Computed properties of Ti3Ta3C4Si2 (P3m1)

The starting structure is that of Ti3C2Si (P6_3/mmc), with 1/2 of the Ti replaced by Ta in one ordered arrangement.

Method
Structure relaxed by PBE in a DFT program. Relaxed separately: the machine-learned potential PET-OMat-S and r2SCAN.

Computing times, on virtual CPUs of a shared Intel Xeon (Granite Rapids) server
Method | k-points | One run
PBE | 11×11×2 | 1.8 min on 1 CPU
r2SCAN | 11×11×2 | 64 s on 1 CPU
PET-OMat-S | n/a | under 1 s on 1 CPU
One run is the wall time to compute the 12-atom cell from scratch, at fixed geometry with those k-points, plus any analysis of its bands, orbitals and charges, which differs between methods.

The density of states is a broadened average over interpolated bands, and can be 20% or more from the value at the Fermi level itself. The formation energy's elemental references include diamond-cubic C.

Structure
The crystal is trigonal (P3m1). Its primitive cell in fractional coordinates:
a, b, c = 3.128, 3.128, 17.78 Å; α, β, γ = 90°, 90°, 120°
C 0.3333 0.6667 0.5723
C 0.6667 0.3333 0.0744
C 0.3333 0.6667 0.9264
C 0.6667 0.3333 0.4242
Si 0 0 0.2491
Si 0 0 0.7531
Ti 0.3333 0.6667 0.1376
Ti 0.3333 0.6667 0.361
Ti 0.6667 0.3333 0.863
Ta 0.6667 0.3333 0.6401
Ta 0 0 0.4983
Ta 0 0 0.0003

Properties
Property | Method and value
Formation energy (eV/atom) | PBE gives −0.774, PET-OMat-S gives −0.764, r2SCAN gives −0.836
Volume per atom (Å³) | PBE gives 12.56, PET-OMat-S gives 12.56, r2SCAN gives 12.44
Bulk modulus (GPa) | PET-OMat-S gives 210
Density of states within 0.4 eV of E_F (states/eV per atom) | PBE gives 0.37, r2SCAN gives 0.35

It has no band gap in PBE, and the states at the Fermi level are mainly Ti d and Ta d.

Stability
At 0 K, PET-OMat-S finds no imaginary vibration in a supercell of 48 atoms.